Relaxed structures: LiIO3

In LiIO3, every Li atom was replaced by Cu, Ag or In. Each began in the structure of LiIO3, and the atoms and the lattice relaxed within its symmetry.

InIO3 (P6322), held on the lattice of LiIO3, relaxed in PBEsol (Quantum ESPRESSO):
{"group": "P6_322", "cell": {"a": 5.407, "c": 5.064}, "sites": [["I", "2d", "1/3", "2/3", 0.75], ["In", "2b", 0, 0, 0.25], ["O", "6g", 0, 0.324, 0]]}
